Crystal record: ScPdGaAl4 (P4/mmm)

ScPdGaAl4 was derived from ScRhGaAl4 (P4/mmm) by replacing Rh by Pd.

Method
We optimised the atoms and lattice with plane-wave r2SCAN in our DFT code, keeping the symmetry. For comparison we relaxed it with PBEsol (our DFT code) and the machine-learned potential PET-MAD-S 1.6.

Computing times, on virtual CPUs of a shared AMD EPYC server
Method | k-points | One run
r2SCAN (our DFT code) | 10×10×6 | 53 s on 1 CPU
PBEsol (our DFT code) | 10×10×6 | 24 s on 1 CPU
revTPSS (VASP) | 10×10×6 | not given
HSEsol+SOC (our DFT code) | 8×8×5 | 1.7 min on 12 CPUs
PET-MAD-S 1.6 | n/a | under 1 s on 1 CPU
One run is the wall time to compute the 7-atom cell from scratch, at fixed geometry with those k-points, plus any analysis of its bands, orbitals and charges, which differs between methods.

The resistivity is only the part that phonons cause in a perfect, ordered crystal, by the Boltzmann equation with harmonic phonons and no thermal expansion. In tests, half of 74 compounds measured 1.1 to 2 times r2SCAN's value, or 1.2 to 2.1 times PBEsol's, in part from their defects. A quarter measured more, carbides often several times as much, and a few about a third less than was computed. The mean over directions is the inverse of the mean conductivity, and is near a polycrystal's value.

Properties
Property | Method and value
Formation energy (eV/atom) | r2SCAN gives −0.553, PBEsol gives −0.541, PET-MAD-S 1.6 gives −0.537
Volume per atom (Å³) | r2SCAN gives 17.02, PBEsol gives 16.84, PET-MAD-S 1.6 gives 17.01
Resistivity from phonons at 300 K (mean over directions), in μΩ cm | r2SCAN gives 13.2, PBEsol gives 13.2
Bulk modulus (GPa) | PBEsol gives 101, PET-MAD-S 1.6 gives 87

It has no band gap in r2SCAN. It has none in HSEsol+SOC either.

Stability
At 0 K, r2SCAN finds no imaginary vibration in a supercell of 126 atoms.

Structure
Tetragonal, P4/mmm (No. 123), with a = 4.223 Å, c = 6.683 Å
Al 4i (0, 1/2, 0.291)
Sc 1a (0, 0, 0)
Ga 1c (1/2, 1/2, 0)
Pd 1b (0, 0, 1/2)